Relaxed structures: ZrCoGa2

One point defect at a time was put into ZrCoGa2: Ga-on-Co antisite; N interstitial. The perfect cell has 32 atoms. Its lattice was held, and the atoms relaxed.

A neutral Ga-on-Co antisite in ZrCoGa2 (Cmcm), 32-atom cell, relaxed in r2SCAN:
{"group": "Fmm2", "cell": {"a": 8.03, "b": 12.757, "c": 18.973}, "sites": [["Co", "4a", 0, 0, 0.7269], ["Co", "8b", 0.25, 0.25, 0.2732], ["Co", "8c", 0, 0.2489, 0.0206], ["Co", "8d", 0.2489, 0, 0.9788], ["Ga", "4a", 0, 0, 0.2253], ["Ga", "8c", 0, 0.0986, 0.4445], ["Ga", "8c", 0, 0.0992, 0.9414], ["Ga", "8c", 0, 0.1463, 0.8063], ["Ga", "8c", 0, 0.1595, 0.3126], ["Ga", "16e", 0.2339, 0.1031, 0.6924], ["Ga", "16e", 0.2489, 0.1506, 0.5565], ["Zr", "4a", 0, 0, 0.0796], ["Zr", "4a", 0, 0, 0.5862], ["Zr", "8b", 0.25, 0.25, 0.4149], ["Zr", "8c", 0, 0.2421, 0.1616], ["Zr", "8d", 0.2461, 0, 0.3391]]}

A neutral Ga-on-Co antisite in ZrCoGa2 (Cmcm), 32-atom cell, relaxed in PBEsol:
{"group": "Fmm2", "cell": {"a": 7.99, "b": 12.689, "c": 18.848}, "sites": [["Co", "4a", 0, 0, 0.7271], ["Co", "8b", 0.25, 0.25, 0.2733], ["Co", "8c", 0, 0.2487, 0.0211], ["Co", "8d", 0.2489, 0, 0.9785], ["Ga", "4a", 0, 0, 0.2252], ["Ga", "8c", 0, 0.099, 0.4443], ["Ga", "8c", 0, 0.0995, 0.9412], ["Ga", "8c", 0, 0.146, 0.8067], ["Ga", "8c", 0, 0.1592, 0.3129], ["Ga", "16e", 0.2338, 0.1033, 0.6919], ["Ga", "16e", 0.2487, 0.1503, 0.5568], ["Zr", "4a", 0, 0, 0.0797], ["Zr", "4a", 0, 0, 0.5862], ["Zr", "8b", 0.25, 0.25, 0.415], ["Zr", "8c", 0, 0.242, 0.1618], ["Zr", "8d", 0.2454, 0, 0.3389]]}

A neutral N interstitial in ZrCoGa2 (Cmcm), 32-atom cell, relaxed in r2SCAN:
{"group": "Fmm2", "cell": {"a": 8.03, "b": 12.757, "c": 18.973}, "sites": [["Co", "4a", 0, 0, 0.2202], ["Co", "4a", 0, 0, 0.727], ["Co", "8b", 0.25, 0.25, 0.2747], ["Co", "8c", 0, 0.2469, 0.0241], ["Co", "8d", 0.2482, 0, 0.4789], ["Ga", "8c", 0, 0.0995, 0.945], ["Ga", "8c", 0, 0.101, 0.4497], ["Ga", "8c", 0, 0.1464, 0.8051], ["Ga", "8c", 0, 0.1587, 0.3082], ["Ga", "16e", 0.2468, 0.1005, 0.6943], ["Ga", "16e", 0.2478, 0.1507, 0.5574], ["N", "4a", 0, 0, 0.321], ["Zr", "4a", 0, 0, 0.0854], ["Zr", "4a", 0, 0, 0.5894], ["Zr", "8b", 0.25, 0.25, 0.414], ["Zr", "8c", 0, 0.2486, 0.1624], ["Zr", "8d", 0.2465, 0, 0.8412]]}

A neutral N interstitial in ZrCoGa2 (Cmcm), 32-atom cell, relaxed in PBEsol:
{"group": "Fmm2", "cell": {"a": 7.99, "b": 12.689, "c": 18.848}, "sites": [["Co", "4a", 0, 0, 0.2216], ["Co", "4a", 0, 0, 0.7265], ["Co", "8b", 0.25, 0.25, 0.2744], ["Co", "8c", 0, 0.2473, 0.024], ["Co", "8d", 0.2486, 0, 0.4791], ["Ga", "8c", 0, 0.0998, 0.9445], ["Ga", "8c", 0, 0.1011, 0.4486], ["Ga", "8c", 0, 0.1462, 0.8056], ["Ga", "8c", 0, 0.1589, 0.3086], ["Ga", "16e", 0.2473, 0.1006, 0.6939], ["Ga", "16e", 0.2481, 0.1504, 0.5578], ["N", "4a", 0, 0, 0.3225], ["Zr", "4a", 0, 0, 0.0854], ["Zr", "4a", 0, 0, 0.5886], ["Zr", "8b", 0.25, 0.25, 0.4141], ["Zr", "8c", 0, 0.2489, 0.1627], ["Zr", "8d", 0.2458, 0, 0.841]]}
